ZrW2HfC4 (C2/m)

ZrW2HfC4 was derived from ZrW2TiC4 (C2/m; itself made from ZrWC2 by substitution) by replacing Ti by Hf.

Method
Structure relaxed by r2SCAN in the program VASP. Relaxed separately: the machine-learned potential SevenNet-0.

Computing times, on virtual CPUs of a shared Intel Xeon server
Method | k-points | One run
r2SCAN (VASP) | 12×12×7 | 3.7 min on 8 CPUs
LAK (VASP) | 12×12×7 | 7 min on 6 CPUs
SevenNet-0 | n/a | under 1 s on 1 CPU
One run is the wall time to compute the 8-atom cell from scratch, at fixed geometry with those k-points, plus any analysis of its bands, orbitals and charges, which differs between methods.

The formation energy's elemental references include diamond-cubic C. The density of states is a broadened average over interpolated bands, and can be 20% or more from the value at the Fermi level itself.

Properties
Formation energy (eV/atom): r2SCAN gives −0.556, SevenNet-0 gives −0.506
Volume per atom (Å³): r2SCAN gives 11.38, SevenNet-0 gives 11.51
Bulk modulus (GPa): SevenNet-0 gives 311
Density of states at E_F (states/eV per atom): r2SCAN gives 0.27

It has no band gap in r2SCAN.

Stability
At 0 K, SevenNet-0 finds no imaginary vibration in a supercell of 64 atoms.

Structure
The crystal is monoclinic (C2/m). Its primitive cell in POSCAR format:
ZrW2HfC4
1.0
5.5195 -0.0077 -0.0066
4.61 3.0352 -0.0066
-0.9095 -0.2718 5.4241
C Hf Zr W
4 1 1 2
Direct
0.3666 0.3666 0.1253
0.1312 0.1312 0.3799
0.8688 0.8688 0.6201
0.6334 0.6334 0.8747
0.5 0.5 0.5
0 0 0
0.7497 0.7497 0.2521
0.2503 0.2503 0.7479